Relaxed structures: CCl3F3Si

In CCl3F3Si, every C atom was replaced by Ge or Sn. Each began in the structure of CCl3F3Si, and the atoms and the lattice relaxed within its symmetry.

CCl3F3Si (C2/m), relaxed in r2SCAN+D3(BJ) (our DFT code):
{"group": "C2/m", "cell": {"a": 11.695, "b": 9.228, "c": 6.142, "beta": 92.93}, "sites": [["C", "4i", 0.1479, 0.5, 0.2467], ["Cl", "4i", 0.169, 0, 0.3513], ["Cl", "8j", 0.1246, 0.1807, 0.8078], ["F", "4i", 0.1272, 0.5, 0.028], ["F", "8j", 0.0957, 0.3824, 0.3253], ["Si", "4i", 0.1902, 0, 0.6791]]}

CCl3F3Si (C2/m), relaxed in LDA (CP2K):
{"group": "C2/m", "cell": {"a": 11.316, "b": 8.846, "c": 5.897, "beta": 92.64}, "sites": [["C", "4i", 0.146, 0.5, 0.2532], ["Cl", "4i", 0.1628, 0, 0.3364], ["Cl", "8j", 0.123, 0.1883, 0.8136], ["F", "4i", 0.1243, 0.5, 0.025], ["F", "8j", 0.0925, 0.3771, 0.3361], ["Si", "4i", 0.188, 0, 0.6758]]}

GeCl3F3Si (C2/m), relaxed in r2SCAN+D3(BJ) (our DFT code):
{"group": "C2/m", "cell": {"a": 12.951, "b": 9.472, "c": 6.04, "beta": 94.7}, "sites": [["Cl", "4i", 0.1598, 0, 0.3419], ["Cl", "8j", 0.1205, 0.1765, 0.8027], ["F", "4i", 0.1082, 0.5, 0.9392], ["F", "8j", 0.0768, 0.3547, 0.3155], ["Ge", "4i", 0.1394, 0.5, 0.2225], ["Si", "4i", 0.1795, 0, 0.6768]]}

GeCl3F3Si (C2/m), relaxed in rVV10 (our DFT code):
{"group": "C2/m", "cell": {"a": 12.979, "b": 9.41, "c": 5.993, "beta": 94.22}, "sites": [["Cl", "4i", 0.1564, 0, 0.3346], ["Cl", "8j", 0.1179, 0.1797, 0.8055], ["F", "4i", 0.1099, 0.5, 0.9338], ["F", "8j", 0.0773, 0.3501, 0.3213], ["Ge", "4i", 0.1411, 0.5, 0.2255], ["Si", "4i", 0.1759, 0, 0.675]]}

GeCl3F3Si (C2/m), relaxed in r2SCAN+rVV10 (our DFT code):
{"group": "C2/m", "cell": {"a": 12.876, "b": 9.412, "c": 5.971, "beta": 94.62}, "sites": [["Cl", "4i", 0.1597, 0, 0.3396], ["Cl", "8j", 0.12, 0.1778, 0.8056], ["F", "4i", 0.1062, 0.5, 0.9348], ["F", "8j", 0.0761, 0.3536, 0.3164], ["Ge", "4i", 0.1385, 0.5, 0.221], ["Si", "4i", 0.1794, 0, 0.6786]]}

SnCl3F3Si (C2/m), unstable to distortion according to a learned potential, relaxed in rVV10 (our DFT code):
{"group": "C2/m", "cell": {"a": 12.752, "b": 9.794, "c": 6.076, "beta": 101.92}, "sites": [["Cl", "4i", 0.1323, 0, 0.3842], ["Cl", "8j", 0.1258, 0.1713, 0.8619], ["F", "4i", 0.0617, 0.5, 0.869], ["F", "8j", 0.0896, 0.3291, 0.3752], ["Si", "4i", 0.1771, 0, 0.7264], ["Sn", "4i", 0.1133, 0.5, 0.2258]]}

SnCl3F3Si (C2/m), unstable to distortion according to a learned potential, relaxed in r2SCAN+rVV10 (our DFT code):
{"group": "C2/m", "cell": {"a": 12.64, "b": 9.752, "c": 6.056, "beta": 101.54}, "sites": [["Cl", "4i", 0.1362, 0, 0.3906], ["Cl", "8j", 0.125, 0.1702, 0.8613], ["F", "4i", 0.0606, 0.5, 0.8713], ["F", "8j", 0.0873, 0.3326, 0.366], ["Si", "4i", 0.1792, 0, 0.7305], ["Sn", "4i", 0.1126, 0.5, 0.2187]]}

SnCl3F3Si (C2/m), unstable to distortion according to a learned potential, relaxed in LDA (CP2K):
{"group": "C2/m", "cell": {"a": 12.597, "b": 9.456, "c": 5.903, "beta": 102.71}, "sites": [["Cl", "4i", 0.1292, 0, 0.3573], ["Cl", "8j", 0.1258, 0.1757, 0.8416], ["F", "4i", 0.0666, 0.5, 0.8801], ["F", "8j", 0.0829, 0.3271, 0.3588], ["Si", "4i", 0.1762, 0, 0.7058], ["Sn", "4i", 0.1177, 0.5, 0.2288]]}
